Relaxed structures: RhRu4Ni3

In RhRu4Ni3, every Rh atom was replaced by Cu or Ir. Each began in the structure of RhRu4Ni3, and the atoms and the lattice relaxed within its symmetry.

RhRu4Ni3 (P2/m), relaxed in r2SCAN (our DFT code):
{"group": "P2/m", "cell": {"a": 4.497, "b": 2.628, "c": 8.631, "beta": 99.3}, "sites": [["Ni", "1d", 0.5, 0, 0], ["Ni", "2n", 0.247, 0.5, 0.7475], ["Rh", "1b", 0, 0.5, 0], ["Ru", "1c", 0, 0, 0.5], ["Ru", "1h", 0.5, 0.5, 0.5], ["Ru", "2m", 0.2548, 0, 0.2494]]}

RhRu4Ni3 (P2/m), relaxed in PBEsol (our DFT code):
{"group": "P2/m", "cell": {"a": 4.481, "b": 2.617, "c": 8.597, "beta": 99.39}, "sites": [["Ni", "1d", 0.5, 0, 0], ["Ni", "2n", 0.2467, 0.5, 0.7476], ["Rh", "1b", 0, 0.5, 0], ["Ru", "1c", 0, 0, 0.5], ["Ru", "1h", 0.5, 0.5, 0.5], ["Ru", "2m", 0.2547, 0, 0.2493]]}

RhRu4Ni3 (P2/m), relaxed in LDA (VASP):
{"group": "P2/m", "cell": {"a": 4.447, "b": 2.598, "c": 8.531, "beta": 99.39}, "sites": [["Ni", "1d", 0.5, 0, 0], ["Ni", "2n", 0.2467, 0.5, 0.7478], ["Rh", "1b", 0, 0.5, 0], ["Ru", "1c", 0, 0, 0.5], ["Ru", "1h", 0.5, 0.5, 0.5], ["Ru", "2m", 0.2549, 0, 0.2491]]}

RhRu4Ni3 (P2/m), relaxed in vdW-DF3-opt2 (Quantum ESPRESSO):
{"group": "P2/m", "cell": {"a": 4.505, "b": 2.633, "c": 8.646, "beta": 99.34}, "sites": [["Ni", "1d", 0.5, 0, 0], ["Ni", "2n", 0.2467, 0.5, 0.7474], ["Rh", "1b", 0, 0.5, 0], ["Ru", "1c", 0, 0, 0.5], ["Ru", "1h", 0.5, 0.5, 0.5], ["Ru", "2m", 0.2552, 0, 0.2495]]}

RhRu4Ni3 (P2/m), relaxed in r2SCAN+rVV10 (our DFT code):
{"group": "P2/m", "cell": {"a": 4.484, "b": 2.621, "c": 8.605, "beta": 99.3}, "sites": [["Ni", "1d", 0.5, 0, 0], ["Ni", "2n", 0.2471, 0.5, 0.7478], ["Rh", "1b", 0, 0.5, 0], ["Ru", "1c", 0, 0, 0.5], ["Ru", "1h", 0.5, 0.5, 0.5], ["Ru", "2m", 0.255, 0, 0.2493]]}

RhRu4Ni3 (P2/m), relaxed in HSE06 (our DFT code):
{"group": "P2/m", "cell": {"a": 4.478, "b": 2.612, "c": 8.598, "beta": 99.12}, "sites": [["Ni", "1d", 0.5, 0, 0], ["Ni", "2n", 0.2497, 0.5, 0.7461], ["Rh", "1b", 0, 0.5, 0], ["Ru", "1c", 0, 0, 0.5], ["Ru", "1h", 0.5, 0.5, 0.5], ["Ru", "2m", 0.252, 0, 0.2503]]}

CuRu4Ni3 (P2/m), relaxed in PBEsol (our DFT code):
{"group": "P2/m", "cell": {"a": 4.495, "b": 2.589, "c": 8.482, "beta": 99.19}, "sites": [["Cu", "1b", 0, 0.5, 0], ["Ni", "1d", 0.5, 0, 0], ["Ni", "2n", 0.2455, 0.5, 0.7519], ["Ru", "1c", 0, 0, 0.5], ["Ru", "1h", 0.5, 0.5, 0.5], ["Ru", "2m", 0.2579, 0, 0.2467]]}

CuRu4Ni3 (P2/m), relaxed in vdW-DF3-opt2 (Quantum ESPRESSO):
{"group": "P2/m", "cell": {"a": 4.519, "b": 2.604, "c": 8.524, "beta": 99.18}, "sites": [["Cu", "1b", 0, 0.5, 0], ["Ni", "1d", 0.5, 0, 0], ["Ni", "2n", 0.2455, 0.5, 0.7521], ["Ru", "1c", 0, 0, 0.5], ["Ru", "1h", 0.5, 0.5, 0.5], ["Ru", "2m", 0.2581, 0, 0.2468]]}

CuRu4Ni3 (P2/m), relaxed in HSE06 (our DFT code):
{"group": "P2/m", "cell": {"a": 4.512, "b": 2.583, "c": 8.495, "beta": 98.95}, "sites": [["Cu", "1b", 0, 0.5, 0], ["Ni", "1d", 0.5, 0, 0], ["Ni", "2n", 0.2471, 0.5, 0.7512], ["Ru", "1c", 0, 0, 0.5], ["Ru", "1h", 0.5, 0.5, 0.5], ["Ru", "2m", 0.2601, 0, 0.2495]]}

CuRu4Ni3 (P2/m), relaxed in LDA (SIESTA):
{"group": "P2/m", "cell": {"a": 4.462, "b": 2.571, "c": 8.405, "beta": 99.15}, "sites": [["Cu", "1b", 0, 0.5, 0], ["Ni", "1d", 0.5, 0, 0], ["Ni", "2n", 0.2452, 0.5, 0.7531], ["Ru", "1c", 0, 0, 0.5], ["Ru", "1h", 0.5, 0.5, 0.5], ["Ru", "2m", 0.2584, 0, 0.2452]]}

IrRu4Ni3 (P2/m), relaxed in PBEsol (our DFT code):
{"group": "P2/m", "cell": {"a": 4.474, "b": 2.626, "c": 8.629, "beta": 99.38}, "sites": [["Ir", "1b", 0, 0.5, 0], ["Ni", "1d", 0.5, 0, 0], ["Ni", "2n", 0.2457, 0.5, 0.7468], ["Ru", "1c", 0, 0, 0.5], ["Ru", "1h", 0.5, 0.5, 0.5], ["Ru", "2m", 0.254, 0, 0.2495]]}

IrRu4Ni3 (P2/m), relaxed in LDA (VASP):
{"group": "P2/m", "cell": {"a": 4.441, "b": 2.61, "c": 8.572, "beta": 99.33}, "sites": [["Ir", "1b", 0, 0.5, 0], ["Ni", "1d", 0.5, 0, 0], ["Ni", "2n", 0.2454, 0.5, 0.7467], ["Ru", "1c", 0, 0, 0.5], ["Ru", "1h", 0.5, 0.5, 0.5], ["Ru", "2m", 0.2551, 0, 0.2498]]}

IrRu4Ni3 (P2/m), relaxed in vdW-DF3-opt2 (Quantum ESPRESSO):
{"group": "P2/m", "cell": {"a": 4.497, "b": 2.642, "c": 8.676, "beta": 99.33}, "sites": [["Ir", "1b", 0, 0.5, 0], ["Ni", "1d", 0.5, 0, 0], ["Ni", "2n", 0.2458, 0.5, 0.7466], ["Ru", "1c", 0, 0, 0.5], ["Ru", "1h", 0.5, 0.5, 0.5], ["Ru", "2m", 0.2546, 0, 0.2497]]}

IrRu4Ni3 (P2/m), relaxed in r2SCAN+rVV10 (our DFT code):
{"group": "P2/m", "cell": {"a": 4.474, "b": 2.631, "c": 8.637, "beta": 99.29}, "sites": [["Ir", "1b", 0, 0.5, 0], ["Ni", "1d", 0.5, 0, 0], ["Ni", "2n", 0.2461, 0.5, 0.7469], ["Ru", "1c", 0, 0, 0.5], ["Ru", "1h", 0.5, 0.5, 0.5], ["Ru", "2m", 0.2541, 0, 0.2494]]}

IrRu4Ni3 (P2/m), relaxed in HSE06 (our DFT code):
{"group": "P2/m", "cell": {"a": 4.464, "b": 2.624, "c": 8.627, "beta": 99.18}, "sites": [["Ir", "1b", 0, 0.5, 0], ["Ni", "1d", 0.5, 0, 0], ["Ni", "2n", 0.2495, 0.5, 0.7456], ["Ru", "1c", 0, 0, 0.5], ["Ru", "1h", 0.5, 0.5, 0.5], ["Ru", "2m", 0.2498, 0, 0.2499]]}
